Tetragonal Sc2Ru4GaTl from first principles

Sc2Ru4GaTl was modelled from Sc2Ru4GaAl (P4/mmm) by replacing Al by In, then replacing In by Tl.

How was it computed?
Structure relaxed by r2SCAN in the program VASP. Also run on that structure: the hybrid HSE06 (VASP). Relaxed separately: PBEsol (VASP) and the machine-learned potential PET-MAD-S 1.6.

Computing times, on virtual CPUs of a shared Intel Xeon server
Method | k-points | One run
r2SCAN (VASP) | 9×9×6 | not given
r2SCAN (GPAW) | 9×9×6 | 2.6 min on 8 CPUs
PBEsol (VASP) | 9×9×6 | not given
MS2 (VASP) | 9×9×6 | not given
HSE06 (VASP) | 8×8×6 | not given
PET-MAD-S 1.6 | n/a | under 1 s on 1 CPU
One run is the wall time to compute the 8-atom cell from scratch, at fixed geometry with those k-points, plus any analysis of its bands, orbitals and charges, which differs between methods. HSE06 (VASP) takes its exact exchange from every second k-point along each axis.

A machine-learned potential finds that this structure, once disturbed, distorts and gains at least 5 meV per atom. HSE06 tends to make a metal's bands too wide and its moments too large, so a GGA is often nearer to measurement. The density of states is a broadened average over interpolated bands, and can be 20% or more from the value at the Fermi level itself.

Where are the atoms?
Tetragonal, P4/mmm (No. 123), with a = 4.483 Å, c = 6.332 Å
Tl 1c (1/2, 1/2, 0)
Sc 1a (0, 0, 0), 1d (1/2, 1/2, 1/2)
Ga 1b (0, 0, 1/2)
Ru 4i (0, 1/2, 0.271)

What does the calculation predict?
Formation energy (eV/atom): r2SCAN gives −0.239, PBEsol gives −0.195, PET-MAD-S 1.6 gives −0.305
Volume per atom (Å³): r2SCAN gives 15.91, PBEsol gives 15.56, PET-MAD-S 1.6 gives 15.79
Bulk modulus (GPa): PET-MAD-S 1.6 gives 167
Density of states at E_F (states/eV per atom): r2SCAN gives 1.12, HSE06 gives 0.68, PBEsol gives 1.21

It has no band gap in r2SCAN, and the states at the Fermi level are mainly Ru d. It has none in HSE06 either. VdW-DF2 in the program VASP disagrees on the volume per atom, giving 17.46 Å³.

What is known of its stability?
At 0 K, PET-MAD-S 1.6 finds no imaginary vibration in a supercell of 64 atoms.